Computed properties of V3Si5Ge (C2)

This crystal was derived from TaGe2 (P6222) by replacing Ta by Zr, then replacing Zr by V, then replacing 83.3% of the Ge by Si in an ordered pattern.

r2SCAN: meta-GGA DFT (our DFT code), gave the structure
PBEsol: plane-wave DFT (our DFT code), relaxed for itself
MACE-MPA-0: machine-learned potential, relaxed for itself

Computing times, on virtual CPUs of a shared AMD EPYC server
Method | k-points | One run
r2SCAN (our DFT code) | 8×8×5 | 76 s on 1 CPU
PBEsol (our DFT code) | 8×8×5 | 47 s on 1 CPU
r2SCAN+rVV10 (VASP) | 8×8×5 | not given
r2SCAN-L (VASP) | 8×8×5 | not given
MACE-MPA-0 | n/a | under 1 s on 1 CPU
One run is the wall time to compute the 9-atom cell from scratch, at fixed geometry with those k-points, plus any analysis of its bands, orbitals and charges, which differs between methods.

The density of states is a broadened average over interpolated bands, and can be 20% or more from the value at the Fermi level itself.

Property | Method and value
Formation energy (eV/atom) | r2SCAN gives −0.391, PBEsol gives −0.524, MACE-MPA-0 gives −0.418
Volume per atom (Å³) | r2SCAN gives 12.80, PBEsol gives 12.73, MACE-MPA-0 gives 12.94
Bulk modulus (GPa) | PBEsol gives 181, MACE-MPA-0 gives 210
Density of states within 0.4 eV of E_F (states/eV per atom) | r2SCAN gives 0.45, PBEsol gives 0.48
Shear modulus (GPa) | PBEsol gives 150, MACE-MPA-0 gives 140

It has no band gap in r2SCAN, and the states at the Fermi level are mainly V d.

At 0 K, r2SCAN finds no imaginary vibration at the zone centre. Its r2SCAN energy of mixing from VGe2 and VSi2 in the P6222 structure is +18 meV/atom.

data_V3Si5Ge
_symmetry_space_group_name_H-M 'C2'
_symmetry_Int_Tables_number 5
_cell_length_a 4.573
_cell_length_b 7.922
_cell_length_c 6.362
_cell_angle_alpha 90
_cell_angle_beta 90.04
_cell_angle_gamma 90
loop_
_atom_site_label
_atom_site_fract_x
_atom_site_fract_y
_atom_site_fract_z
Si1 0.2525 0.4209 0.1622
Si2 0.2434 0.0814 0.1676
Si3 0 0.162 0.5
Ge1 0 0.8351 0.5
V1 0.253 0.7493 0.1638
V2 0 0.4996 0.5